Computed properties of LaY3Zn3Ga (R3m)

LaY3Zn3Ga was built from La4Zn3Ga (R-3m) by replacing 75% of the La by Y in an ordered pattern.

How was it computed?
The geometry is from r2SCAN (our DFT code, 500 eV cutoff) under symmetry constraints. Values from PBEsol (our DFT code) and the machine-learned potential PET-OMat-S follow a separate relaxation.

Computing times, on virtual CPUs of a shared AMD EPYC server
Method | k-points | One run
r2SCAN (our DFT code) | 9×9×9 | 2.4 min on 1 CPU
PBEsol (our DFT code) | 9×9×9 | 85 s on 1 CPU
r2SCAN-L (VASP) | 9×9×9 | not given
r2SCAN+SOC (our DFT code) | 9×9×9 | 2.9 min on 2 CPUs
PET-OMat-S | n/a | under 1 s on 1 CPU
One run is the wall time to compute the 8-atom cell from scratch, at fixed geometry with those k-points, plus any analysis of its bands, orbitals and charges, which differs between methods.

The density of states is a broadened average over interpolated bands, and can be 20% or more from the value at the Fermi level itself.

Where are the atoms?
The crystal is trigonal (R3m). Its primitive cell in POSCAR format:
LaY3Zn3Ga
1.0
5.1055 0 0
-2.5527 -4.4215 0
0 2.9477 -8.3957
Zn Ga Y La
3 1 3 1
Direct
0.9968 0.9936 0.9904
0.7509 0.5018 0.2527
0.2502 0.5005 0.7507
0.5019 0.0037 0.5056
0.8755 0.751 0.6265
0.1265 0.2529 0.3794
0.6237 0.2475 0.8712
0.3745 0.749 0.1235

What does the calculation predict?
Property | Method and value
Formation energy (eV/atom) | r2SCAN gives −0.441, PBEsol gives −0.397, PET-OMat-S gives −0.412
Volume per atom (Å³) | r2SCAN gives 23.69, PBEsol gives 22.73, PET-OMat-S gives 23.88
Bulk modulus (GPa) | r2SCAN gives 61, PBEsol gives 63, PET-OMat-S gives 54
Density of states within 0.4 eV of E_F (states/eV per atom) | r2SCAN gives 0.77, PBEsol gives 0.85
Shear modulus (GPa) | r2SCAN gives 33, PBEsol gives 32, PET-OMat-S gives 30
Debye temperature from elasticity (K) | r2SCAN gives 274, PBEsol gives 268, PET-OMat-S gives 259

It has no band gap in r2SCAN.

What is known of its stability?
At 0 K, PBEsol finds no imaginary vibration at the zone centre. Its r2SCAN energy of mixing from La4Zn3Ga and Y4Zn3Ga in the R-3m structure is +23 meV/atom.